Trigonal MnHfO3 from first principles

This crystal was derived from MnSnO3 (R3c; itself made from Fe2O3 by substitution) by replacing Sn by Hf.

PBEsol: plane-wave DFT (VASP), gave the structure
MACE-MPA-0: machine-learned potential, relaxed for itself
r2SCAN: meta-GGA DFT (VASP), at the PBEsol geometry

Computing times, on virtual CPUs of a shared server
Method | k-points | One run
PBEsol (VASP) | 8×8×8 | 2.9 min on 4 CPUs
r2SCAN (VASP) | 8×8×8 | 4.1 min on 6 CPUs
MACE-MPA-0 | n/a | under 1 s on 1 CPU
One run is the wall time to compute the 10-atom cell from scratch, at fixed geometry with those k-points, plus any analysis of its bands, orbitals and charges, which differs between methods.

The formation energy's elemental references include antiferromagnetic fcc Mn. Bulk MnHfO3 was computed with parallel spins. At its relaxed geometry under PBEsol, one antiparallel start ends about 75 meV per magnetic atom lower, so the moment, gap and stability given are not the ground state's.

The crystal is trigonal (R3c). Its primitive cell in POSCAR format:
MnHfO3
1.0
2.6738 1.5437 4.7521
-2.6738 1.5437 4.7521
0 -3.0875 4.7521
O Mn Hf
6 2 2
Direct
0.9661 0.2297 0.5702
0.2297 0.5702 0.9661
0.4661 0.0702 0.7297
0.7297 0.4661 0.0702
0.0702 0.7297 0.4661
0.5702 0.9661 0.2297
0.1325 0.1325 0.1325
0.6325 0.6325 0.6325
0.3515 0.3515 0.3515
0.8515 0.8515 0.8515

Property | Method and value
Band gap (eV) | PBEsol gives 1.59, r2SCAN gives 2.74
Formation energy (eV/atom) | PBEsol gives −2.680
Spin moment per atom (μB) | PBEsol gives 1.00, r2SCAN gives 1.00
Volume per atom (Å³) | PBEsol gives 11.77, MACE-MPA-0 gives 12.72
Bulk modulus (GPa) | MACE-MPA-0 gives 171

In PBEsol the valence edge is mainly Mn d and O p; the conduction edge is mainly Mn d and Hf d.

At 0 K, MACE-MPA-0 finds no imaginary vibration in a supercell of 80 atoms.